Crystal record: Ti2Ni3Pd3 (C222)

Ti2Ni3Pd3 was derived from NbPd3 (I4/mmm) by replacing Nb by Ti, then replacing 50% of the Pd by Ni in an ordered pattern.

Our DFT code relaxed the cell in r2SCAN, with our DFT code's soft PAW datasets, plane waves to 500 eV, Gaussian smearing of 0.1 eV. A copy was also relaxed with the hybrid HSE06 (our DFT code) and PBEsol (our DFT code).

Computing times, on virtual CPUs of a shared AMD EPYC server
Method | k-points | One run
r2SCAN (our DFT code) | 9×9×7 | 2.6 min on 1 CPU
r2SCAN (VASP) | 9×9×7 | not given
PBEsol (our DFT code) | 9×9×7 | 91 s on 1 CPU
LAK (VASP) | 9×9×7 | not given
OFR2 (VASP) | 9×9×7 | not given
HSE06 (our DFT code) | 7×7×6 | 95 s on 6 CPUs
HISS (our DFT code) | 7×7×6 | 80 s on 6 CPUs
One run is the wall time to compute the 8-atom cell from scratch, at fixed geometry with those k-points, plus any analysis of its bands, orbitals and charges, which differs between methods.

The properties listed below are for a state with no moment on Ni. HSE06 tends to make a metal's bands too wide and its moments too large, so a GGA is often nearer to measurement. The density of states is a broadened average over interpolated bands, and can be 20% or more from the value at the Fermi level itself.

The crystal is orthorhombic (C222). Its primitive cell in extended XYZ format, in Å:
8
Lattice="-1.8833 1.8833 -3.7328 1.8833 -1.8833 -3.7328 -3.7694 -3.7694 0" pbc="T T T"
Ti -0.041 -0.041 0
Ti -1.843 -1.843 -3.733
Ni -0.045 -0.045 -3.733
Ni -1.84 -1.84 0
Ni -0.001 -1.884 -1.866
Pd -1.885 -3.769 -1.866
Pd -1.884 -0.001 -1.866
Pd -3.769 -1.885 -1.866

At 0 K, r2SCAN finds no imaginary vibration at the zone centre. Its r2SCAN energy of mixing from TiPd3 and TiNi3 in the I4/mmm structure is +51 meV/atom.

Property | r2SCAN | HSE06 | PBEsol
Formation energy (eV/atom) | −0.465 | −0.506 | −0.502
Volume per atom (Å³) | 13.25 | 13.20 | 13.03
Bulk modulus (GPa) | n/a | 196 | 206
Density of states within 0.4 eV of E_F (states/eV per atom) | 0.87 | 0.43 | 0.91
Shear modulus (GPa) | n/a | 80 | 85
Debye temperature from elasticity (K) | n/a | 415 | 426

It has no band gap in r2SCAN. It has none in HSE06 or HISS either. The force field EAM disagrees on the shear modulus, giving 25 GPa.